Computed properties of YLaCu (Cmcm)

YLaCu was modelled from CaLaNi (Cmcm) by replacing Ni by Cu, then replacing Ca by Y.

Structure relaxed by r2SCAN in a DFT program. Relaxed separately: the hybrid HSE06, PBEsol and the machine-learned potential MACE-MPA-0.

Computing times, on virtual CPUs of a shared AMD EPYC server
Method | k-points | One run
r2SCAN | 9×8×9 | 2.5 min on 1 CPU
PBEsol | 9×8×9 | 91 s on 1 CPU
r2SCAN (second run) | 9×8×9 | 92 s on 1 CPU
HSE06 | 7×7×7 | 47 s on 8 CPUs
HSE12 | 7×7×7 | 52 s on 8 CPUs
MACE-MPA-0 | n/a | under 1 s on 1 CPU
One run is the wall time to compute the 6-atom cell from scratch, at fixed geometry with those k-points, plus any analysis of its bands, orbitals and charges, which differs between methods.

HSE06 tends to make a metal's bands too wide and its moments too large, so a GGA is often nearer to measurement. The density of states is a broadened average over interpolated bands, and can be 20% or more from the value at the Fermi level itself.

data_YLaCu
_symmetry_space_group_name_H-M 'Cmcm'
_symmetry_Int_Tables_number 63
_cell_length_a 3.946
_cell_length_b 18.726
_cell_length_c 4.517
_cell_angle_alpha 90
_cell_angle_beta 90
_cell_angle_gamma 90
loop_
_atom_site_label
_atom_site_fract_x
_atom_site_fract_y
_atom_site_fract_z
Y1 0 0.2007 0.75
Cu1 0 0.036 0.75
La1 0 0.5857 0.25

Formation energy (eV/atom): r2SCAN gives −0.059, HSE06 gives −0.068, PBEsol gives −0.042, MACE-MPA-0 gives −0.098
Volume per atom (Å³): r2SCAN gives 27.82, HSE06 gives 28.59, PBEsol gives 26.05, MACE-MPA-0 gives 27.53
Bulk modulus (GPa): PBEsol gives 47, MACE-MPA-0 gives 45
Density of states at E_F (states/eV per atom): r2SCAN gives 1.32, HSE06 gives 1.10, PBEsol gives 1.28
Shear modulus (GPa): PBEsol gives 17, MACE-MPA-0 gives 19
Debye temperature from elasticity (K): PBEsol gives 188, MACE-MPA-0 gives 197
Highest phonon at Γ (cm⁻¹): r2SCAN gives 139, HSE06 gives 134, PBEsol gives 142, MACE-MPA-0 gives 132

It has no band gap in r2SCAN, and the states at the Fermi level are mainly Y d and La d. It has none in HSE06 or HSE12 either.

At 0 K, r2SCAN finds no imaginary vibration at the zone centre.